Relaxed structures: Cu

In pure Cu, every Cu atom was replaced by Fe, Ag or In. Each began in the structure of Cu, and the atoms and the lattice relaxed within its symmetry.

Cu (Fm-3m), relaxed in rev-vdW-DF2 (Quantum ESPRESSO):
{"group": "Fm-3m", "cell": {"a": 3.586}, "sites": [["Cu", "4a", 0, 0, 0]]}

Fe (Fm-3m), relaxed in rev-vdW-DF2 (Quantum ESPRESSO) (doubtful):
{"group": "Fm-3m", "cell": {"a": 3.424}, "sites": [["Fe", "4a", 0, 0, 0]]}

In (Fm-3m), relaxed in rev-vdW-DF2 (Quantum ESPRESSO):
{"group": "Fm-3m", "cell": {"a": 4.757}, "sites": [["In", "4a", 0, 0, 0]]}

In (Fm-3m), relaxed in SCAN (GPAW):
{"group": "Fm-3m", "cell": {"a": 4.699}, "sites": [["In", "4a", 0, 0, 0]]}

In (Fm-3m), relaxed in LDA (CP2K):
{"group": "Fm-3m", "cell": {"a": 4.632}, "sites": [["In", "4a", 0, 0, 0]]}
